Crystal record: MnCrNi2As2 (Pmm2)

MnCrNi2As2 was derived from MnCoAs (Pmm2; itself made from Fe2As by substitution) by replacing Co by Ni, then making a 1 + 1 superlattice of Mn and Cr (100) planes ({100} on the underlying tetragonal axes).

The geometry is from PBEsol (VASP, 500 eV cutoff) under symmetry constraints. Single-point runs followed with MS2 (VASP). Values from the machine-learned potential PET-OMat-S follow a separate relaxation.

Computing times, on virtual CPUs of a shared server
Method | k-points | One run
PBEsol (VASP) | 10×10×6 | 2.5 min on 8 CPUs
MS2 (VASP) | 10×10×6 | 8.5 min on 16 CPUs
PET-OMat-S | n/a | under 1 s on 1 CPU
One run is the wall time to compute the 6-atom cell from scratch, at fixed geometry with those k-points, plus any analysis of its bands, orbitals and charges, which differs between methods.

The density of states is a broadened average over interpolated bands, and can be 20% or more from the value at the Fermi level itself. The formation energy's elemental references include antiferromagnetic fcc Mn. The spins were started parallel, and another order may lie lower.

Property | Method and value
Formation energy (eV/atom) | PBEsol gives −0.178, PET-OMat-S gives −0.141
Spin moment per atom (μB) | PBEsol gives 0.75, MS2 gives 0.80
Volume per atom (Å³) | PBEsol gives 12.72, PET-OMat-S gives 13.31
Bulk modulus (GPa) | PET-OMat-S gives 110
Density of states within 0.4 eV of E_F (states/eV per atom) | PBEsol gives 0.71, MS2 gives 0.56

It has no band gap in PBEsol, and the states at the Fermi level are mainly Ni d, Mn d and Cr d.

At 0 K, PET-OMat-S finds no imaginary vibration in a supercell of 48 atoms.

The crystal is orthorhombic, Pmm2 (No. 25), with a = 3.545 Å, b = 3.566 Å, c = 6.038 Å. Its sites are Cr 1b (0, 1/2, 0.650); Mn 1d (1/2, 1/2, 0.001); Ni 1c (1/2, 0, 0.353), 1a (0, 0, 0.999); As 1c (1/2, 0, 0.735), 1b (0, 1/2, 0.261).